Relaxed structures: Gd3SbO7

In Gd3SbO7, one O atom in 28 (site 1 of 4) was replaced by H or N. All runs used one cell of 44 atoms, in which the atoms and the lattice relaxed.

Gd3SbO7 (Cmcm), spin-polarized, relaxed in r2SCAN:
{"group": "Cmcm", "cell": {"a": 7.505, "b": 10.641, "c": 7.556}, "sites": [["Gd", "4a", 0, 0, 0], ["Gd", "8g", 0.2344, 0.2659, 0.25], ["O", "4c", 0, 0.1294, 0.75], ["O", "4c", 0, 0.1364, 0.25], ["O", "4c", 0, 0.4351, 0.25], ["O", "16h", 0.1938, 0.3765, 0.5296], ["Sb", "4b", 0, 0.5, 0]]}

Gd3SbO7 (Cmcm), spin-polarized, relaxed in HSE06:
{"group": "Cmcm", "cell": {"a": 7.509, "b": 10.632, "c": 7.546}, "sites": [["Gd", "4a", 0, 0, 0], ["Gd", "8g", 0.2345, 0.2657, 0.75], ["O", "4c", 0, 0.1294, 0.25], ["O", "4c", 0, 0.1367, 0.75], ["O", "4c", 0, 0.436, 0.75], ["O", "16h", 0.193, 0.3767, 0.0291], ["Sb", "4b", 0, 0.5, 0]]}

Gd3SbO7 (Cmcm), spin-polarized, relaxed in r2SCAN50:
{"group": "Cmcm", "cell": {"a": 7.457, "b": 10.566, "c": 7.484}, "sites": [["Gd", "4a", 0, 0, 0], ["Gd", "8g", 0.2345, 0.2658, 0.75], ["O", "4c", 0, 0.1297, 0.25], ["O", "4c", 0, 0.1363, 0.75], ["O", "4c", 0, 0.4391, 0.75], ["O", "16h", 0.1913, 0.3773, 0.0287], ["Sb", "4b", 0, 0.5, 0]]}

H substituting for O (site 1 of 4) in Gd3SbO7 (Cmcm), 1 in 28, spin-polarized, relaxed in PBEsol:
{"group": "Imm2", "cell": {"a": 7.425, "b": 15.14, "c": 10.634}, "sites": [["Gd", "4c", 0.2352, 0.5, 0.2666], ["Gd", "4c", 0.2391, 0, 0.2707], ["Gd", "4d", 0, 0.1323, 0.9893], ["Gd", "4d", 0, 0.3756, 0.0037], ["Gd", "8e", 0.2359, 0.2516, 0.7333], ["H", "2a", 0, 0, 0.1393], ["O", "2a", 0, 0, 0.4312], ["O", "2a", 0, 0, 0.8785], ["O", "2b", 0, 0.5, 0.1366], ["O", "2b", 0, 0.5, 0.4278], ["O", "2b", 0, 0.5, 0.8706], ["O", "4d", 0, 0.25, 0.1273], ["O", "4d", 0, 0.2511, 0.8629], ["O", "4d", 0, 0.2516, 0.5701], ["O", "8e", 0.1989, 0.359, 0.3756], ["O", "8e", 0.1991, 0.111, 0.6255], ["O", "8e", 0.1993, 0.1389, 0.3758], ["O", "8e", 0.2035, 0.3933, 0.623], ["Sb", "4d", 0, 0.1254, 0.501], ["Sb", "4d", 0, 0.3761, 0.5002]]}

H substituting for O (site 1 of 4) in Gd3SbO7 (Cmcm), 1 in 28, spin-polarized, relaxed in r2SCAN:
{"group": "Imm2", "cell": {"a": 7.463, "b": 15.2, "c": 10.69}, "sites": [["Gd", "4c", 0.2351, 0.5, 0.2662], ["Gd", "4c", 0.2387, 0, 0.2702], ["Gd", "4d", 0, 0.1321, 0.9895], ["Gd", "4d", 0, 0.3756, 0.0035], ["Gd", "8e", 0.2359, 0.2516, 0.7335], ["H", "2a", 0, 0, 0.1409], ["O", "2a", 0, 0, 0.4336], ["O", "2a", 0, 0, 0.8791], ["O", "2b", 0, 0.5, 0.1365], ["O", "2b", 0, 0.5, 0.4294], ["O", "2b", 0, 0.5, 0.8704], ["O", "4d", 0, 0.2501, 0.1273], ["O", "4d", 0, 0.2507, 0.8629], ["O", "4d", 0, 0.2517, 0.5677], ["O", "8e", 0.1972, 0.3591, 0.3761], ["O", "8e", 0.1979, 0.1111, 0.6251], ["O", "8e", 0.1984, 0.1388, 0.3763], ["O", "8e", 0.2024, 0.3933, 0.6223], ["Sb", "4d", 0, 0.1255, 0.501], ["Sb", "4d", 0, 0.3762, 0.5001]]}

N substituting for O (site 1 of 4) in Gd3SbO7 (Cmcm), 1 in 28, spin-polarized, relaxed in PBEsol (doubtful):
{"group": "Imm2", "cell": {"a": 7.444, "b": 15.072, "c": 10.621}, "sites": [["Gd", "4c", 0.2343, 0.5, 0.265], ["Gd", "4c", 0.2347, 0, 0.2678], ["Gd", "4d", 0, 0.125, 0.9983], ["Gd", "4d", 0, 0.3741, 0.0004], ["Gd", "8e", 0.235, 0.2508, 0.7341], ["N", "2a", 0, 0, 0.1372], ["O", "2a", 0, 0, 0.4348], ["O", "2a", 0, 0, 0.8678], ["O", "2b", 0, 0.5, 0.1346], ["O", "2b", 0, 0.5, 0.4302], ["O", "2b", 0, 0.5, 0.8699], ["O", "4d", 0, 0.2501, 0.1281], ["O", "4d", 0, 0.2508, 0.5685], ["O", "4d", 0, 0.2518, 0.8623], ["O", "8e", 0.1966, 0.111, 0.6249], ["O", "8e", 0.1967, 0.3598, 0.3759], ["O", "8e", 0.197, 0.3913, 0.6234], ["O", "8e", 0.1972, 0.1398, 0.3775], ["Sb", "4d", 0, 0.1253, 0.501], ["Sb", "4d", 0, 0.3754, 0.4994]]}

N substituting for O (site 1 of 4) in Gd3SbO7 (Cmcm), 1 in 28, spin-polarized, relaxed in r2SCAN:
{"group": "Imm2", "cell": {"a": 7.497, "b": 15.112, "c": 10.684}, "sites": [["Gd", "4c", 0.2341, 0.5, 0.2652], ["Gd", "4c", 0.2348, 0, 0.2699], ["Gd", "4d", 0, 0.1265, 0.995], ["Gd", "4d", 0, 0.3746, 0.0009], ["Gd", "8e", 0.2355, 0.2513, 0.7338], ["N", "2a", 0, 0, 0.134], ["O", "2a", 0, 0, 0.4388], ["O", "2a", 0, 0, 0.8658], ["O", "2b", 0, 0.5, 0.1354], ["O", "2b", 0, 0.5, 0.4329], ["O", "2b", 0, 0.5, 0.8718], ["O", "4d", 0, 0.2499, 0.1274], ["O", "4d", 0, 0.2508, 0.5656], ["O", "4d", 0, 0.2523, 0.861], ["O", "8e", 0.1939, 0.3914, 0.6233], ["O", "8e", 0.1941, 0.1396, 0.3783], ["O", "8e", 0.1944, 0.3595, 0.377], ["O", "8e", 0.1944, 0.1111, 0.6246], ["Sb", "4d", 0, 0.1254, 0.5017], ["Sb", "4d", 0, 0.3756, 0.5001]]}
